Trigonal Pb2ZnSn2S5 from first principles

This crystal was built from Pb2CdSn2S5 (R-3m; itself made from PbS by substitution) by replacing Cd by Zn.

The DFT code relaxed the cell in r2SCAN, with the DFT code's soft PAW datasets, plane waves to 500 eV, Gaussian smearing of 0.1 eV. A copy was also relaxed with PBEsol and the machine-learned potential PET-OMat-S.

Computing times, on virtual CPUs of a shared AMD EPYC server
Method | k-points | One run
r2SCAN | 9×9×9 | 2.2 min on 1 CPU
PBEsol | 9×9×9 | 67 s on 1 CPU
HSE06 | 9×9×9 | 74 s on 16 CPUs
PET-OMat-S | n/a | under 1 s on 1 CPU
One run is the wall time to compute the 10-atom cell from scratch, at fixed geometry with those k-points, plus any analysis of its bands, orbitals and charges, which differs between methods.

A machine-learned potential finds that this structure, once disturbed, distorts and gains at least 44 meV per atom. The formation energy's elemental references include the S8 molecule. The density of states is a broadened average over interpolated bands, and can be 20% or more from the value at the Fermi level itself.

Property | r2SCAN | PBEsol | PET-OMat-S
Formation energy (eV/atom) | −0.527 | −0.481 | −0.453
Volume per atom (Å³) | 23.56 | 22.76 | 23.93
Density of states at E_F (states/eV per atom) | 0.02 | 0.05 | n/a

It has no band gap in r2SCAN, and the states at the Fermi level are mainly Pb p and Sn p.

At 0 K, PET-OMat-S finds it unstable against strain.

{"space_group": "R-3m (No. 166, hexagonal axes)", "abc_angstrom": [4.046, 4.046, 49.859], "angles": [90, 90, 120], "sites": [["S", "6c", 0, 0, 0.0941], ["S", "3b", 0, 0, 0.5], ["S", "6c", 0, 0, 0.3073], ["Zn", "3a", 0, 0, 0], ["Sn", "6c", 0, 0, 0.3938], ["Pb", "6c", 0, 0, 0.2028]]}